Crystal record: Lu3ScOs8 (P3m1)

This crystal was modelled from LuOs2 (P63/mmc) by replacing 25% of the Lu by Sc in an ordered pattern.

Method
VASP relaxed the cell in r2SCAN, with PBE PAW potentials (Sc_sv, Lu, Os), a 500 eV cutoff, Gaussian smearing of 0.1 eV. A copy was also relaxed with PBEsol (VASP) and the machine-learned potential PET-OMat-S.

Computing times, on virtual CPUs of a shared server
Method | k-points | One run
r2SCAN (VASP) | 7×7×4 | not given
r2SCAN (GPAW) | 7×7×4 | 30 min on 8 CPUs
PBEsol (VASP) | 7×7×4 | not given
PET-OMat-S | n/a | under 1 s on 1 CPU
One run is the wall time to compute the 12-atom cell from scratch, at fixed geometry with those k-points, plus any analysis of its bands, orbitals and charges, which differs between methods.

The density of states is a broadened average over interpolated bands, and can be 20% or more from the value at the Fermi level itself. The k-mesh alone can make changes of about 3% in the density of states, so its trend here is hardly resolved.

Structure
data_Lu3ScOs8
_symmetry_space_group_name_H-M 'P3m1'
_symmetry_Int_Tables_number 156
_cell_length_a 5.214
_cell_length_b 5.214
_cell_length_c 8.729
_cell_angle_alpha 90
_cell_angle_beta 90
_cell_angle_gamma 120
loop_
_atom_site_label
_atom_site_fract_x
_atom_site_fract_y
_atom_site_fract_z
Sc1 0.3333 0.6667 0.4321
Lu1 0.6667 0.3333 0.5642
Lu2 0.6667 0.3333 0.9344
Lu3 0.3333 0.6667 0.0672
Os1 0.1725 0.3449 0.7487
Os2 0.3444 0.1722 0.252
Os3 0 0 0.0003
Os4 0 0 0.4998

Stability
At 0 K, PET-OMat-S finds no imaginary vibration in a supercell of 48 atoms.

Properties
Property | Method and value
Formation energy (eV/atom) | r2SCAN gives −0.434, PBEsol gives −0.348, PET-OMat-S gives −0.394
Volume per atom (Å³) | r2SCAN gives 17.13, PBEsol gives 16.84, PET-OMat-S gives 17.44
Bulk modulus (GPa) | PET-OMat-S gives 220
Density of states within 0.4 eV of E_F (states/eV per atom) | r2SCAN gives 0.85, PBEsol gives 0.90

It has no band gap in r2SCAN, and the states at the Fermi level are mainly Os d.